Relaxed structures: Zr2TiN3

In Zr2TiN3, every Ti atom was replaced by V or Hf. Each began in the structure of Zr2TiN3, and the atoms and the lattice relaxed within its symmetry.

Zr2TiN3 (P-3m1), relaxed in r2SCAN (our DFT code):
{"group": "P-3m1", "cell": {"a": 3.171, "c": 7.728}, "sites": [["N", "1b", 0, 0, 0.5], ["N", "2d", "1/3", "2/3", 0.8474], ["Ti", "1a", 0, 0, 0], ["Zr", "2d", "1/3", "2/3", 0.3248]]}

Zr2TiN3 (P-3m1), relaxed in WC (SIESTA):
{"group": "P-3m1", "cell": {"a": 3.158, "c": 7.702}, "sites": [["N", "1b", 0, 0, 0.5], ["N", "2d", "1/3", "2/3", 0.8481], ["Ti", "1a", 0, 0, 0], ["Zr", "2d", "1/3", "2/3", 0.3249]]}

Zr2VN3 (P-3m1), relaxed in PBEsol (our DFT code) (doubtful):
{"group": "P-3m1", "cell": {"a": 3.135, "c": 7.518}, "sites": [["N", "1b", 0, 0, 0.5], ["N", "2d", "1/3", "2/3", 0.8527], ["V", "1a", 0, 0, 0], ["Zr", "2d", "1/3", "2/3", 0.3195]]}

Zr2VN3 (P-3m1), relaxed in r2SCAN (our DFT code) (doubtful):
{"group": "P-3m1", "cell": {"a": 3.166, "c": 7.552}, "sites": [["N", "1b", 0, 0, 0.5], ["N", "2d", "1/3", "2/3", 0.8503], ["V", "1a", 0, 0, 0], ["Zr", "2d", "1/3", "2/3", 0.3184]]}

Zr2HfN3 (P-3m1), relaxed in WC (SIESTA):
{"group": "P-3m1", "cell": {"a": 3.214, "c": 7.893}, "sites": [["Hf", "1a", 0, 0, 0], ["N", "1b", 0, 0, 0.5], ["N", "2d", "1/3", "2/3", 0.8398], ["Zr", "2d", "1/3", "2/3", 0.3338]]}

Zr2HfN3 (P-3m1), held on the lattice of Zr2TiN3, relaxed in PBEsol (our DFT code):
{"group": "P-3m1", "cell": {"a": 3.147, "c": 7.675}, "sites": [["Hf", "1a", 0, 0, 0], ["N", "1b", 0, 0, 0.5], ["N", "2d", "1/3", "2/3", 0.8384], ["Zr", "2d", "1/3", "2/3", 0.3335]]}

Zr2HfN3 (P-3m1), held on the lattice of Zr2TiN3, relaxed in PBE (VASP):
{"group": "P-3m1", "cell": {"a": 3.18, "c": 7.747}, "sites": [["Hf", "1a", 0, 0, 0], ["N", "1b", 0, 0, 0.5], ["N", "2d", "1/3", "2/3", 0.8395], ["Zr", "2d", "1/3", "2/3", 0.3336]]}

Zr2HfN3 (P-3m1), held on the lattice of Zr2TiN3, relaxed in r2SCAN (our DFT code):
{"group": "P-3m1", "cell": {"a": 3.171, "c": 7.728}, "sites": [["Hf", "1a", 0, 0, 0], ["N", "1b", 0, 0, 0.5], ["N", "2d", "1/3", "2/3", 0.8394], ["Zr", "2d", "1/3", "2/3", 0.3337]]}
